Relaxed structures: TaRh3

Films of TaRh3 with (111) faces were cut to different thicknesses. Each has the bulk's composition, and bare surfaces. The in-plane lattice was held at the bulk's, and all atoms relaxed.

TaRh3 (Pm-3m), relaxed in r2SCAN+SOC:
{"group": "Pm-3m", "cell": {"a": 3.865}, "sites": [["Rh", "3c", 0, 0.5, 0.5], ["Ta", "1a", 0, 0, 0]]}

The (111) surface of TaRh3 (Pm-3m), 6.7 Å film, relaxed in r2SCAN:
12
Lattice="5.4643 0 0 -2.7321 4.7322 0 0 0 17.441" pbc="T T F"
Rh 0 1.605 6.547
Rh -1.342 3.93 6.547
Rh 1.342 3.93 6.547
Ta 2.732 1.577 6.598
Rh 1.366 0.789 8.721
Rh 4.098 0.789 8.721
Ta 0 3.155 8.721
Rh 2.732 3.155 8.721
Ta 0 0 10.843
Rh -1.342 2.38 10.894
Rh 1.342 2.38 10.894
Rh 0 4.705 10.894

The (111) surface of TaRh3 (Pm-3m), 6.7 Å film, relaxed in PBEsol:
12
Lattice="5.4391 0 0 -2.7196 4.7104 0 0 0 17.441" pbc="T T F"
Rh 0 1.596 6.556
Ta 2.72 1.57 6.598
Rh -1.337 3.912 6.556
Rh 1.337 3.912 6.556
Rh 1.36 0.785 8.721
Rh 4.079 0.785 8.721
Ta 0 3.14 8.721
Rh 2.72 3.14 8.721
Ta 0 0 10.843
Rh -1.337 2.368 10.885
Rh 1.337 2.368 10.885
Rh 0 4.685 10.885

The (111) surface of TaRh3 (Pm-3m), 6.7 Å film, relaxed in r2SCAN+SOC:
12
Lattice="5.4658 0 0 -2.7329 4.7335 0 0 0 17.441" pbc="T T F"
Rh 0 1.605 6.545
Rh -1.343 3.931 6.545
Rh 1.343 3.931 6.545
Ta 2.733 1.578 6.597
Rh 1.366 0.789 8.721
Rh 4.099 0.789 8.721
Ta 0 3.156 8.721
Rh 2.733 3.156 8.721
Ta 0 0 10.844
Rh -1.343 2.38 10.896
Rh 1.343 2.38 10.896
Rh 0 4.706 10.896

The (111) surface of TaRh3 (Pm-3m), 8.9 Å film, relaxed in r2SCAN:
16
Lattice="5.4643 0 0 -2.7321 4.7322 0 0 0 19.6616" pbc="T T F"
Rh 0 1.584 6.521
Rh -1.36 3.94 6.521
Rh 1.36 3.94 6.521
Ta 2.732 1.577 6.655
Ta 0 3.155 8.585
Rh 1.369 0.79 8.73
Rh 4.096 0.79 8.73
Rh 2.732 3.152 8.73
Rh 2.732 0.003 10.932
Rh 1.369 2.365 10.932
Rh 4.096 2.365 10.932
Ta 0 0 11.077
Ta 2.732 1.577 13.007
Rh 0 1.571 13.14
Rh -1.372 3.947 13.14
Rh 1.372 3.947 13.14

The (111) surface of TaRh3 (Pm-3m), 8.9 Å film, relaxed in PBEsol:
16
Lattice="5.4391 0 0 -2.7196 4.7104 0 0 0 19.6616" pbc="T T F"
Rh 0 1.577 6.54
Rh -1.353 3.922 6.54
Rh 1.353 3.922 6.54
Ta 2.72 1.57 6.651
Ta 0 3.14 8.607
Rh 1.364 0.787 8.732
Rh 4.076 0.787 8.732
Rh 2.72 3.136 8.732
Rh 2.72 0.004 10.929
Rh 1.364 2.353 10.929
Rh 4.076 2.353 10.929
Ta 0 0 11.055
Ta 2.72 1.57 13.01
Rh 0 1.563 13.122
Rh -1.366 3.929 13.122
Rh 1.366 3.929 13.122

The (111) surface of TaRh3 (Pm-3m), 8.9 Å film, relaxed in r2SCAN+SOC:
16
Lattice="5.4658 0 0 -2.7329 4.7335 0 0 0 19.6616" pbc="T T F"
Rh 0 1.585 6.519
Rh -1.361 3.941 6.519
Rh 1.361 3.941 6.519
Ta 2.733 1.578 6.653
Ta 0 3.156 8.585
Rh 1.368 0.79 8.729
Rh 4.097 0.79 8.729
Rh 2.733 3.153 8.729
Rh 2.733 0.002 10.933
Rh 1.368 2.366 10.933
Rh 4.097 2.366 10.933
Ta 0 0 11.076
Ta 2.733 1.578 13.008
Rh 0 1.571 13.142
Rh -1.372 3.948 13.142
Rh 1.372 3.948 13.142

The (111) surface of TaRh3 (Pm-3m), 11.1 Å film, relaxed in r2SCAN:
20
Lattice="5.4643 0 0 -2.7321 4.7322 0 0 0 21.8821" pbc="T T F"
Rh 0 1.589 6.521
Rh -1.356 3.938 6.521
Rh 1.356 3.938 6.521
Ta 2.732 1.577 6.632
Ta 0 3.155 8.622
Rh 1.371 0.791 8.722
Rh 4.093 0.791 8.722
Rh 2.732 3.149 8.722
Ta 0 0 10.941
Rh 2.732 0 10.941
Rh -1.366 2.366 10.941
Rh 1.366 2.366 10.941
Rh 0 1.583 13.16
Rh -1.361 3.941 13.16
Rh 1.361 3.941 13.16
Ta 2.732 1.577 13.261
Ta 0 3.155 15.25
Rh 1.376 0.795 15.362
Rh 4.088 0.795 15.362
Rh 2.732 3.143 15.362

The (111) surface of TaRh3 (Pm-3m), 11.1 Å film, relaxed in PBEsol:
20
Lattice="5.4391 0 0 -2.7196 4.7104 0 0 0 21.8821" pbc="T T F"
Rh 0 1.582 6.542
Rh -1.35 3.92 6.542
Rh 1.35 3.92 6.542
Ta 2.72 1.57 6.636
Ta 0 3.14 8.642
Rh 1.366 0.788 8.731
Rh 4.073 0.788 8.731
Rh 2.72 3.133 8.731
Ta 0 0 10.941
Rh 2.72 0 10.941
Rh -1.36 2.355 10.941
Rh 1.36 2.355 10.941
Rh 0 1.577 13.151
Ta 2.72 1.57 13.24
Rh -1.354 3.922 13.151
Rh 1.354 3.922 13.151
Ta 0 3.14 15.246
Rh 1.37 0.791 15.34
Rh 4.069 0.791 15.34
Rh 2.72 3.129 15.34

The (111) surface of TaRh3 (Pm-3m), 11.1 Å film, relaxed in r2SCAN+SOC:
20
Lattice="5.4658 0 0 -2.7329 4.7335 0 0 0 21.8821" pbc="T T F"
Rh 0 1.59 6.519
Rh -1.356 3.939 6.519
Rh 1.356 3.939 6.519
Ta 2.733 1.578 6.63
Ta 0 3.156 8.623
Rh 1.371 0.792 8.721
Rh 4.095 0.792 8.721
Rh 2.733 3.15 8.721
Ta 0 0 10.941
Rh 2.733 0 10.941
Rh -1.366 2.367 10.941
Rh 1.366 2.367 10.941
Rh 0 1.583 13.161
Rh -1.362 3.942 13.161
Rh 1.362 3.942 13.161
Ta 2.733 1.578 13.259
Ta 0 3.156 15.253
Rh 1.377 0.795 15.363
Rh 4.089 0.795 15.363
Rh 2.733 3.144 15.363

The (111) surface of TaRh3 (Pm-3m), 13.3 Å film, relaxed in r2SCAN:
24
Lattice="5.4643 0 0 -2.7321 4.7322 0 0 0 24.1026" pbc="T T F"
Rh 0 1.586 6.506
Rh -1.359 3.939 6.506
Rh 1.359 3.939 6.506
Ta 2.732 1.577 6.64
Ta 0 3.155 8.584
Rh 1.369 0.79 8.721
Rh 4.095 0.79 8.721
Rh 2.732 3.152 8.721
Rh -1.359 2.37 10.932
Rh 1.359 2.37 10.932
Rh 0 4.725 10.932
Ta 0 0 10.988
Ta 2.732 1.577 13.115
Rh 0 1.585 13.17
Rh -1.359 3.94 13.17
Rh 1.359 3.94 13.17
Rh 1.363 0.787 15.381
Rh 4.101 0.787 15.381
Rh 2.732 3.158 15.381
Ta 0 3.155 15.519
Ta 0 0 17.462
Rh -1.359 2.37 17.596
Rh 1.359 2.37 17.596
Rh 0 4.724 17.596

The (111) surface of TaRh3 (Pm-3m), 13.3 Å film, relaxed in PBEsol:
24
Lattice="5.4391 0 0 -2.7196 4.7104 0 0 0 24.1026" pbc="T T F"
Rh 0 1.579 6.535
Rh -1.352 3.921 6.535
Rh 1.352 3.921 6.535
Ta 2.72 1.57 6.647
Ta 0 3.14 8.615
Rh 1.364 0.788 8.734
Rh 4.075 0.788 8.734
Rh 2.72 3.135 8.734
Rh -1.354 2.359 10.938
Rh 1.354 2.359 10.938
Rh 0 4.704 10.938
Ta 0 0 10.985
Ta 2.72 1.57 13.118
Rh 0 1.577 13.164
Rh -1.354 3.922 13.164
Rh 1.354 3.922 13.164
Rh 1.355 0.783 15.368
Rh 4.084 0.783 15.368
Rh 2.72 3.145 15.368
Ta 0 3.14 15.487
Ta 0 0 17.456
Rh -1.352 2.36 17.568
Rh 1.352 2.36 17.568
Rh 0 4.701 17.568

The (111) surface of TaRh3 (Pm-3m), 13.3 Å film, relaxed in r2SCAN+SOC:
24
Lattice="5.4658 0 0 -2.7329 4.7335 0 0 0 24.1026" pbc="T T F"
Rh 0 1.587 6.505
Rh -1.359 3.94 6.505
Rh 1.359 3.94 6.505
Ta 2.733 1.578 6.637
Ta 0 3.156 8.588
Rh 1.369 0.791 8.72
Rh 4.097 0.791 8.72
Rh 2.733 3.152 8.72
Rh -1.36 2.37 10.932
Rh 1.36 2.37 10.932
Rh 0 4.726 10.932
Ta 0 0 10.986
Ta 2.733 1.578 13.116
Rh 0 1.585 13.17
Rh -1.36 3.941 13.17
Rh 1.36 3.941 13.17
Rh 1.364 0.787 15.383
Rh 4.102 0.787 15.383
Rh 2.733 3.159 15.383
Ta 0 3.156 15.515
Ta 0 0 17.466
Rh -1.359 2.371 17.597
Rh 1.359 2.371 17.597
Rh 0 4.725 17.597
